Relaxed structures: TaWTi6C8

A uniaxial stress strained TaWTi6C8 along [010]. Positive strain is tensile. Indices refer to the conventional cell of the ordered crystal (P2/m). On the hexagonal axes of the simpler crystal in which Ta and W aren't told apart, [010] is of the type <11-20>. The atoms and the rest of the lattice relaxed, so that the only stress is the imposed one.

TaWTi6C8 (P2/m), -0.75% uniaxial strain along [010], relaxed in PBEsol (VASP):
{"group": "P2/m", "cell": {"a": 5.301, "b": 3.031, "c": 10.154, "beta": 100.08}, "sites": [["C", "2m", 0.1254, 0, 0.3758], ["C", "2m", 0.3786, 0, 0.127], ["C", "2n", 0.1272, 0.5, 0.8722], ["C", "2n", 0.3752, 0.5, 0.6243], ["Ta", "1a", 0, 0, 0], ["Ti", "1f", 0, 0.5, 0.5], ["Ti", "1g", 0.5, 0, 0.5], ["Ti", "2m", 0.2497, 0, 0.7462], ["Ti", "2n", 0.2505, 0.5, 0.2526], ["W", "1e", 0.5, 0.5, 0]]}

TaWTi6C8 (P2/m), -1.5% uniaxial strain along [010], relaxed in PBEsol (VASP):
{"group": "P2/m", "cell": {"a": 5.308, "b": 3.008, "c": 10.176, "beta": 100.13}, "sites": [["C", "2m", 0.1253, 0, 0.3758], ["C", "2m", 0.3783, 0, 0.1271], ["C", "2n", 0.1274, 0.5, 0.8721], ["C", "2n", 0.3754, 0.5, 0.6243], ["Ta", "1a", 0, 0, 0], ["Ti", "1f", 0, 0.5, 0.5], ["Ti", "1g", 0.5, 0, 0.5], ["Ti", "2m", 0.2498, 0, 0.7462], ["Ti", "2n", 0.2504, 0.5, 0.2527], ["W", "1e", 0.5, 0.5, 0]]}

TaWTi6C8 (P2/m), -2.25% uniaxial strain along [010], relaxed in PBEsol (VASP):
{"group": "P2/m", "cell": {"a": 5.315, "b": 2.985, "c": 10.198, "beta": 100.2}, "sites": [["C", "2m", 0.1251, 0, 0.3759], ["C", "2m", 0.3781, 0, 0.1272], ["C", "2n", 0.1277, 0.5, 0.872], ["C", "2n", 0.3755, 0.5, 0.6243], ["Ta", "1a", 0, 0, 0], ["Ti", "1f", 0, 0.5, 0.5], ["Ti", "1g", 0.5, 0, 0.5], ["Ti", "2m", 0.25, 0, 0.7463], ["Ti", "2n", 0.2502, 0.5, 0.2528], ["W", "1e", 0.5, 0.5, 0]]}

TaWTi6C8 (P2/m), -2.25% uniaxial strain along [010], other dimensions held, relaxed in PBEsol (VASP):
{"group": "P2/m", "cell": {"a": 5.294, "b": 2.985, "c": 10.132, "beta": 100.03}, "sites": [["C", "2m", 0.1251, 0, 0.3759], ["C", "2m", 0.3781, 0, 0.1275], ["C", "2n", 0.1277, 0.5, 0.8717], ["C", "2n", 0.3755, 0.5, 0.6242], ["Ta", "1a", 0, 0, 0], ["Ti", "1f", 0, 0.5, 0.5], ["Ti", "1g", 0.5, 0, 0.5], ["Ti", "2m", 0.25, 0, 0.7461], ["Ti", "2n", 0.2502, 0.5, 0.2528], ["W", "1e", 0.5, 0.5, 0]]}
